Trigonal Ba2NiZn3Si2 from first principles

Ba2NiZn3Si2 was built from Ba2NiCu3Si2 (P3m1) by replacing Cu by Zn.

The geometry is from r2SCAN (our DFT code, 500 eV cutoff) under symmetry constraints. Values from PBEsol (our DFT code), the machine-learned potential MACE-MPA-0 and SG4 (VASP) follow a separate relaxation.

Computing times, on virtual CPUs of a shared AMD EPYC server
Method | k-points | One run
r2SCAN (our DFT code) | 11×11×4 | 1.7 min on 1 CPU
PBEsol (our DFT code) | 11×11×4 | 63 s on 1 CPU
SG4 (VASP) | 11×11×4 | not given
r2SCAN+rVV10 (our DFT code) | 11×11×4 | 53 s on 1 CPU
MACE-MPA-0 | n/a | under 1 s on 1 CPU
PBEsol+DMFT (w2dynamics) | 10×10×4 | not given
One run is the wall time to compute the 8-atom cell from scratch, at fixed geometry with those k-points, plus any analysis of its bands, orbitals and charges, which differs between methods. DMFT's k-points and times are for primitive cells, which can have fewer atoms, and one run covers its bands and all the iterations of its loop.

The properties listed below are for a state with no moment on Ni. SG4 is a GGA for solids, built on the semiclassical atom's expansion to fourth order. The density of states is a broadened average over interpolated bands, and can be 20% or more from the value at the Fermi level itself.

The crystal is trigonal (P3m1). Its primitive cell in POSCAR format:
Ba2NiZn3Si2
1.0
4.1894 0 0
-2.0947 3.6282 0
0 0 11.9376
Si Ni Zn Ba
2 1 3 2
Direct
0.6667 0.3333 0.2759
0.6667 0.3333 0.7094
0 0 0.2648
0 0 0.703
0.3333 0.6667 0.2175
0.3333 0.6667 0.8166
0 0 0.0009
0.3333 0.6667 0.492

At 0 K, PBEsol finds no imaginary vibration at the zone centre.

Property | Method and value
Formation energy (eV/atom) | r2SCAN gives −0.278, PBEsol gives −0.270, MACE-MPA-0 gives −0.250
Volume per atom (Å³) | r2SCAN gives 22.68, PBEsol gives 21.88, MACE-MPA-0 gives 23.25, SG4 gives 21.85
Bulk modulus (GPa) | r2SCAN gives 55, PBEsol gives 55, MACE-MPA-0 gives 50
Density of states at E_F (states/eV per atom) | r2SCAN gives 0.40, PBEsol gives 0.49, SG4 gives 0.52
Shear modulus (GPa) | r2SCAN gives 24, PBEsol gives 25, MACE-MPA-0 gives 26
Debye temperature from elasticity (K) | r2SCAN gives 249, PBEsol gives 251, MACE-MPA-0 gives 257
Highest phonon at Γ (cm⁻¹) | PBEsol gives 310, MACE-MPA-0 gives 288

It has no band gap in r2SCAN. Dynamical mean-field theory (PBEsol+DMFT in w2dynamics; U = 8.5 eV and J = 0.93 eV on Ni d) describes the paramagnet at 600 K. Such results depend on U and J. The paramagnet is a Fermi liquid. It has a mass enhancement of 1.0 and no large unscreened d moment.